Relaxed structures: Al5NAs3Sb

In Al5NAs3Sb, a fraction x of the Al atoms was replaced by In. Every composition used one cell of 10 atoms with 5 of these sites, and the atoms and the lattice relaxed.

Al5NAs3Sb (Cm), relaxed in r2SCAN (VASP):
{"group": "Cm", "cell": {"a": 20.417, "b": 3.889, "c": 5.43, "beta": 105.28}, "sites": [["Al", "2a", 0.022, 0, 0.0824], ["Al", "2a", 0.1066, 0.5, 0.5221], ["Al", "2a", 0.1805, 0, 0.1993], ["Al", "2a", 0.3001, 0.5, 0.814], ["Al", "2a", 0.3913, 0, 0.4008], ["As", "2a", 0.1932, 0.5, 0.9394], ["As", "2a", 0.2882, 0, 0.5397], ["As", "2a", 0.4059, 0.5, 0.1547], ["N", "2a", 0.1049, 0, 0.3454], ["Sb", "2a", 0.0072, 0.5, 0.7523]]}

Al5NAs3Sb (Cm), relaxed in PBEsol (GPAW):
{"group": "Cm", "cell": {"a": 20.459, "b": 3.871, "c": 5.424, "beta": 105.26}, "sites": [["Al", "2a", 0.0223, 0, 0.0846], ["Al", "2a", 0.1068, 0.5, 0.516], ["Al", "2a", 0.1798, 0, 0.1979], ["Al", "2a", 0.3002, 0.5, 0.8168], ["Al", "2a", 0.3913, 0, 0.4046], ["As", "2a", 0.1925, 0.5, 0.9372], ["As", "2a", 0.2875, 0, 0.5387], ["As", "2a", 0.4066, 0.5, 0.1549], ["N", "2a", 0.105, 0, 0.349], ["Sb", "2a", 0.008, 0.5, 0.7504]]}

Al3In2NAs3Sb (Cm), relaxed in PBEsol (GPAW):
{"group": "Cm", "cell": {"a": 21.223, "b": 3.893, "c": 5.615, "beta": 104.34}, "sites": [["Al", "2a", 0.1116, 0.5, 0.5205], ["Al", "2a", 0.181, 0, 0.2047], ["Al", "2a", 0.3912, 0, 0.4089], ["As", "2a", 0.1851, 0.5, 0.9425], ["As", "2a", 0.2874, 0, 0.5129], ["As", "2a", 0.4043, 0.5, 0.1678], ["In", "2a", 0.0214, 0, 0.0815], ["In", "2a", 0.2966, 0.5, 0.8209], ["N", "2a", 0.1132, 0, 0.3734], ["Sb", "2a", 0.0081, 0.5, 0.7168]]}

Al2In3NAs3Sb (Cm), relaxed in PBEsol (GPAW):
{"group": "Cm", "cell": {"a": 21.137, "b": 4.108, "c": 5.655, "beta": 105.19}, "sites": [["Al", "2a", 0.0246, 0, 0.074], ["Al", "2a", 0.1781, 0, 0.1946], ["As", "2a", 0.193, 0.5, 0.9633], ["As", "2a", 0.2822, 0, 0.5248], ["As", "2a", 0.4132, 0.5, 0.1518], ["In", "2a", 0.1055, 0.5, 0.5278], ["In", "2a", 0.3013, 0.5, 0.8167], ["In", "2a", 0.3915, 0, 0.4011], ["N", "2a", 0.104, 0, 0.3223], ["Sb", "2a", 0.0065, 0.5, 0.7737]]}

AlIn4NAs3Sb (Cm), unstable to distortion according to a learned potential, relaxed in PBEsol (GPAW):
{"group": "Cm", "cell": {"a": 21.926, "b": 4.01, "c": 5.8, "beta": 105.17}, "sites": [["Al", "2a", 0.1066, 0.5, 0.6939], ["As", "2a", 0.1876, 0.5, 0.4608], ["As", "2a", 0.2888, 0, 0.0457], ["As", "2a", 0.4054, 0.5, 0.6609], ["In", "2a", 0.0195, 0, 0.96], ["In", "2a", 0.1808, 0, 0.1674], ["In", "2a", 0.2981, 0.5, 0.7763], ["In", "2a", 0.3948, 0, 0.3706], ["N", "2a", 0.1049, 0, 0.8286], ["Sb", "2a", 0.0135, 0.5, 0.2858]]}

In5NAs3Sb (Cm), relaxed in PBEsol (GPAW):
{"group": "Cm", "cell": {"a": 21.944, "b": 4.178, "c": 5.896, "beta": 105.41}, "sites": [["As", "2a", 0.1944, 0.5, 0.9377], ["As", "2a", 0.2888, 0, 0.5419], ["As", "2a", 0.4057, 0.5, 0.1578], ["In", "2a", 0.0183, 0, 0.0664], ["In", "2a", 0.1059, 0.5, 0.5308], ["In", "2a", 0.1831, 0, 0.1935], ["In", "2a", 0.3015, 0.5, 0.8158], ["In", "2a", 0.3917, 0, 0.4051], ["N", "2a", 0.1041, 0, 0.352], ["Sb", "2a", 0.0064, 0.5, 0.7491]]}
